Relaxed structures: Nb3CrC3

Biaxial strain was applied to Nb3CrC3 in the (0001) plane. Positive strain is tensile. The atoms and the rest of the lattice relaxed, so that the only stress is the imposed one.

Nb3CrC3 (R3m), -0.75% biaxial strain in the (0001) plane, relaxed in r2SCAN (VASP):
{"group": "R3m", "cell": {"a": 3.074, "c": 29.362}, "sites": [["C", "3a", 0, 0, 0.0011], ["C", "3a", 0, 0, 0.244], ["C", "3a", 0, 0, 0.7611], ["Cr", "3a", 0, 0, 0.1229], ["Nb", "3a", 0, 0, 0.3804], ["Nb", "3a", 0, 0, 0.6217], ["Nb", "3a", 0, 0, 0.8688]]}

Nb3CrC3 (R3m), -0.75% biaxial strain in the (0001) plane, relaxed in PBEsol (VASP):
{"group": "R3m", "cell": {"a": 3.051, "c": 29.176}, "sites": [["C", "3a", 0, 0, 0.2389], ["C", "3a", 0, 0, 0.7561], ["C", "3a", 0, 0, 0.9988], ["Cr", "3a", 0, 0, 0.877], ["Nb", "3a", 0, 0, 0.1313], ["Nb", "3a", 0, 0, 0.3782], ["Nb", "3a", 0, 0, 0.6196]]}

Nb3CrC3 (R3m), +0.75% biaxial strain in the (0001) plane, relaxed in r2SCAN (VASP):
{"group": "R3m", "cell": {"a": 3.121, "c": 29.071}, "sites": [["C", "3a", 0, 0, 0.0011], ["C", "3a", 0, 0, 0.244], ["C", "3a", 0, 0, 0.7612], ["Cr", "3a", 0, 0, 0.1227], ["Nb", "3a", 0, 0, 0.3805], ["Nb", "3a", 0, 0, 0.6218], ["Nb", "3a", 0, 0, 0.8687]]}

Nb3CrC3 (R3m), +0.75% biaxial strain in the (0001) plane, relaxed in PBEsol (VASP):
{"group": "R3m", "cell": {"a": 3.097, "c": 28.866}, "sites": [["C", "3a", 0, 0, 0.2387], ["C", "3a", 0, 0, 0.7562], ["C", "3a", 0, 0, 0.9988], ["Cr", "3a", 0, 0, 0.8771], ["Nb", "3a", 0, 0, 0.1313], ["Nb", "3a", 0, 0, 0.3782], ["Nb", "3a", 0, 0, 0.6196]]}

Nb3CrC3 (R3m), +1.5% biaxial strain in the (0001) plane, relaxed in r2SCAN (VASP):
{"group": "R3m", "cell": {"a": 3.144, "c": 28.917}, "sites": [["C", "3a", 0, 0, 0.0011], ["C", "3a", 0, 0, 0.244], ["C", "3a", 0, 0, 0.7613], ["Cr", "3a", 0, 0, 0.1226], ["Nb", "3a", 0, 0, 0.3805], ["Nb", "3a", 0, 0, 0.6218], ["Nb", "3a", 0, 0, 0.8687]]}

Nb3CrC3 (R3m), +1.5% biaxial strain in the (0001) plane, relaxed in PBEsol (VASP):
{"group": "R3m", "cell": {"a": 3.12, "c": 28.705}, "sites": [["C", "3a", 0, 0, 0.2386], ["C", "3a", 0, 0, 0.7562], ["C", "3a", 0, 0, 0.9988], ["Cr", "3a", 0, 0, 0.8772], ["Nb", "3a", 0, 0, 0.1314], ["Nb", "3a", 0, 0, 0.3782], ["Nb", "3a", 0, 0, 0.6196]]}

Nb3CrC3 (R3m), +1.5% biaxial strain in the (0001) plane, other dimensions held, relaxed in r2SCAN (VASP):
{"group": "R3m", "cell": {"a": 3.144, "c": 29.215}, "sites": [["C", "3a", 0, 0, 0.0011], ["C", "3a", 0, 0, 0.2442], ["C", "3a", 0, 0, 0.7609], ["Cr", "3a", 0, 0, 0.1224], ["Nb", "3a", 0, 0, 0.3804], ["Nb", "3a", 0, 0, 0.6219], ["Nb", "3a", 0, 0, 0.8692]]}

Nb3CrC3 (R3m), +1.5% biaxial strain in the (0001) plane, other dimensions held, relaxed in PBEsol (VASP):
{"group": "R3m", "cell": {"a": 3.12, "c": 29.022}, "sites": [["C", "3a", 0, 0, 0.239], ["C", "3a", 0, 0, 0.756], ["C", "3a", 0, 0, 0.9988], ["Cr", "3a", 0, 0, 0.8775], ["Nb", "3a", 0, 0, 0.1309], ["Nb", "3a", 0, 0, 0.3781], ["Nb", "3a", 0, 0, 0.6197]]}
